Relaxed structures: AgGe2P3

In AgGe2P3, a fraction x of the P atoms was replaced by As. Every composition used one cell of 12 atoms with 6 of these sites, and the atoms and the lattice relaxed.

AgGe2AsP2 (Cc), relaxed in PBEsol (GPAW):
{"group": "Cc", "cell": {"a": 6.825, "b": 11.88, "c": 6.74, "beta": 108.03}, "sites": [["Ag", "4a", 0.0133, 0.0976, 0.0161], ["As", "4a", 0.3817, 0.4152, 0.1254], ["Ge", "4a", 0.0117, 0.4192, 0.0038], ["Ge", "4a", 0.4966, 0.2452, 0.0006], ["P", "4a", 0.3688, 0.2385, 0.6254], ["P", "4a", 0.3821, 0.0811, 0.131]]}

Ag2Ge4As3P3 (P1), relaxed in PBEsol (GPAW):
12
Lattice="3.4369 -5.9952 0.0298 3.4189 5.9851 0.0412 -2.1956 0.0093 6.4472" pbc="T T T"
As 3.494 -0.978 2.443
As -0.018 1.015 2.408
P 3.5 2.839 2.442
Ge 2.234 1.002 3.236
Ag 2.433 4.81 3.239
Ge 2.334 -2.989 3.254
P 2.294 0.995 5.625
P 2.381 -2.862 5.663
As -1.145 -0.993 5.68
Ag 1.144 -4.803 6.374
Ge 1.153 -0.96 6.406
Ge 1.224 2.942 6.471

Ag2Ge4As5P (P1), relaxed in PBEsol (GPAW):
12
Lattice="3.4939 -6.0716 0.0424 3.4807 6.0642 0.0528 -2.2117 0.008 6.5409" pbc="T T T"
As 0.039 1.102 2.421
As 3.553 -0.941 2.479
As 3.558 2.968 2.522
Ge 2.443 -2.984 3.288
Ge 2.27 1.008 3.317
Ag 2.421 5.066 3.304
As -1.108 -1.077 5.745
P 2.345 0.956 5.713
As 2.43 -2.987 5.788
Ag 1.121 -5.053 6.489
Ge 1.174 -0.966 6.529
Ge 1.326 2.933 6.553
